AlIn5As6 (P-31m)

This crystal was modelled from AlAs (P63/mmc) by replacing 83.3% of the Al by In in an ordered pattern.

Structure relaxed by r2SCAN in our DFT code. Relaxed separately: the hybrid HSE06 (our DFT code), PBEsol (our DFT code) and the machine-learned potential PET-OMAD-S.

Computing times, on virtual CPUs of a shared AMD EPYC server
Method | k-points | One run
r2SCAN (our DFT code) | 5×6×6 | 69 s on 1 CPU
PBEsol (our DFT code) | 5×6×6 | 49 s on 1 CPU
MS1 (VASP) | 5×6×6 | not given
HSE06 (our DFT code) | 5×6×6 | 64 s on 8 CPUs
PET-OMAD-S | n/a | under 1 s on 1 CPU
One run is the wall time to compute the 12-atom cell from scratch, at fixed geometry with those k-points, plus any analysis of its bands, orbitals and charges, which differs between methods.

HSE06 tends to make a metal's bands too wide and its moments too large, so a GGA is often nearer to measurement. The density of states is a broadened average over interpolated bands, and can be 20% or more from the value at the Fermi level itself.

{"space_group": "P-31m (No. 162)", "abc_angstrom": [6.828, 6.828, 6.677], "angles": [90, 90, 120], "sites": [["In", "2c", 0.3333, 0.6667, 0], ["In", "1a", 0, 0, 0], ["In", "2d", 0.3333, 0.6667, 0.5], ["Al", "1b", 0, 0, 0.5], ["As", "6k", 0, 0.6793, 0.2601]]}

Property | r2SCAN | HSE06 | PBEsol | PET-OMAD-S
Formation energy (eV/atom) | −0.113 | −0.064 | −0.034 | −0.042
Volume per atom (Å³) | 22.46 | 22.35 | 22.13 | 22.28
Bulk modulus (GPa) | n/a | n/a | 72 | 66
Density of states within 0.4 eV of E_F (states/eV per atom) | 0.38 | 0.33 | 0.42 | n/a

It has no band gap in r2SCAN, and the states at the Fermi level are mainly As p. It has none in HSE06 either. The tight-binding model GFN1-xTB has no result, as it failed a test of convergence.

At 0 K, r2SCAN finds no imaginary vibration at the zone centre. Its r2SCAN energy of mixing from AlAs and InAs in the P63/mmc structure is +26 meV/atom.